Relaxed structures: CaCdCu4O6

In CaCdCu4O6, every Ca atom was replaced by Mg, Sr, Ba or Pb. Each began in the structure of CaCdCu4O6, and the atoms and the lattice relaxed within its symmetry.

MgCdCu4O6 (Pmm2), relaxed in PBEsol (Quantum ESPRESSO):
{"group": "Pmm2", "cell": {"a": 3.993, "b": 9.703, "c": 3.32}, "sites": [["Cd", "1a", 0, 0, 0.1889], ["Cu", "2g", 0, 0.3456, 0.3335], ["Cu", "2h", 0.5, 0.1752, 0.6542], ["Mg", "1d", 0.5, 0.5, 0.8767], ["O", "1b", 0, 0.5, 0.9899], ["O", "1c", 0.5, 0, 0.9018], ["O", "2g", 0, 0.1804, 0.6372], ["O", "2h", 0.5, 0.3527, 0.3964]]}

BaCdCu4O6 (Pmm2), relaxed in PBEsol (Quantum ESPRESSO):
{"group": "Pmm2", "cell": {"a": 3.968, "b": 10.599, "c": 3.784}, "sites": [["Ba", "1d", 0.5, 0.5, 0.8721], ["Cd", "1a", 0, 0, 0.1048], ["Cu", "2g", 0, 0.3213, 0.39], ["Cu", "2h", 0.5, 0.1487, 0.5938], ["O", "1b", 0, 0.5, 0.3398], ["O", "1c", 0.5, 0, 0.8575], ["O", "2g", 0, 0.1506, 0.5453], ["O", "2h", 0.5, 0.3078, 0.3838]]}

CdPbCu4O6 (Pmm2), relaxed in PBEsol (Quantum ESPRESSO):
{"group": "Pmm2", "cell": {"a": 3.963, "b": 10.331, "c": 3.728}, "sites": [["Cd", "1a", 0, 0, 0.1387], ["Cu", "2g", 0, 0.3269, 0.3759], ["Cu", "2h", 0.5, 0.1527, 0.619], ["O", "1b", 0, 0.5, 0.2126], ["O", "1c", 0.5, 0, 0.8885], ["O", "2g", 0, 0.158, 0.5761], ["O", "2h", 0.5, 0.3129, 0.3825], ["Pb", "1d", 0.5, 0.5, 0.8531]]}

CdPbCu4O6 (Pmm2), held on the lattice of CaCdCu4O6, relaxed in r2SCAN (VASP):
{"group": "Pmm2", "cell": {"a": 4.032, "b": 10.108, "c": 3.54}, "sites": [["Cd", "1a", 0, 0, 0.1649], ["Cu", "2g", 0, 0.3222, 0.3458], ["Cu", "2h", 0.5, 0.1561, 0.648], ["O", "1b", 0, 0.5, 0.1783], ["O", "1c", 0.5, 0, 0.9325], ["O", "2g", 0, 0.1609, 0.6195], ["O", "2h", 0.5, 0.3076, 0.3413], ["Pb", "1d", 0.5, 0.5, 0.8153]]}

CdPbCu4O6 (Pmm2), held on the lattice of CaCdCu4O6, relaxed in PBEsol (Quantum ESPRESSO):
{"group": "Pmm2", "cell": {"a": 4.024, "b": 9.923, "c": 3.566}, "sites": [["Cd", "1a", 0, 0, 0.1718], ["Cu", "2g", 0, 0.3236, 0.3445], ["Cu", "2h", 0.5, 0.1554, 0.6522], ["O", "1b", 0, 0.5, 0.1551], ["O", "1c", 0.5, 0, 0.944], ["O", "2g", 0, 0.162, 0.6235], ["O", "2h", 0.5, 0.3072, 0.3431], ["Pb", "1d", 0.5, 0.5, 0.8027]]}
